Relaxed structures: NbAsP

Hydrostatic pressure was applied to NbAsP. The atoms and the lattice relaxed at each pressure.

NbAsP (Cm), at 4 GPa, relaxed in PBEsol (VASP):
{"group": "Cm", "cell": {"a": 9.043, "b": 3.272, "c": 13.275, "beta": 97.12}, "sites": [["As", "2a", 0.1234, 0.5, 0.7652], ["As", "2a", 0.3484, 0, 0.9513], ["As", "2a", 0.3504, 0.5, 0.4396], ["As", "2a", 0.3784, 0.5, 0.7356], ["Nb", "2a", 0.0591, 0, 0.9082], ["Nb", "2a", 0.0613, 0.5, 0.3952], ["Nb", "2a", 0.4403, 0.5, 0.1061], ["Nb", "2a", 0.443, 0, 0.5934], ["P", "2a", 0.1323, 0, 0.2629], ["P", "2a", 0.146, 0.5, 0.0584], ["P", "2a", 0.1483, 0, 0.5467], ["P", "2a", 0.369, 0, 0.2376]]}

NbAsP (Cm), at 8 GPa, relaxed in PBEsol (VASP):
{"group": "Cm", "cell": {"a": 8.995, "b": 3.241, "c": 13.173, "beta": 97.21}, "sites": [["As", "2a", 0.1236, 0.5, 0.765], ["As", "2a", 0.3479, 0, 0.9504], ["As", "2a", 0.3499, 0.5, 0.4387], ["As", "2a", 0.378, 0.5, 0.7357], ["Nb", "2a", 0.0593, 0, 0.9082], ["Nb", "2a", 0.0615, 0.5, 0.3953], ["Nb", "2a", 0.4401, 0.5, 0.106], ["Nb", "2a", 0.4428, 0, 0.5934], ["P", "2a", 0.1324, 0, 0.2627], ["P", "2a", 0.1467, 0.5, 0.0592], ["P", "2a", 0.149, 0, 0.5476], ["P", "2a", 0.3688, 0, 0.2377]]}

NbAsP (Cm), at 12 GPa, relaxed in PBEsol (VASP):
{"group": "Cm", "cell": {"a": 8.953, "b": 3.212, "c": 13.079, "beta": 97.29}, "sites": [["As", "2a", 0.1238, 0.5, 0.7648], ["As", "2a", 0.3474, 0, 0.9496], ["As", "2a", 0.3494, 0.5, 0.438], ["As", "2a", 0.3777, 0.5, 0.7358], ["Nb", "2a", 0.0595, 0, 0.9083], ["Nb", "2a", 0.0616, 0.5, 0.3954], ["Nb", "2a", 0.4399, 0.5, 0.1059], ["Nb", "2a", 0.4426, 0, 0.5933], ["P", "2a", 0.1325, 0, 0.2625], ["P", "2a", 0.1473, 0.5, 0.0601], ["P", "2a", 0.1496, 0, 0.5484], ["P", "2a", 0.3686, 0, 0.2379]]}
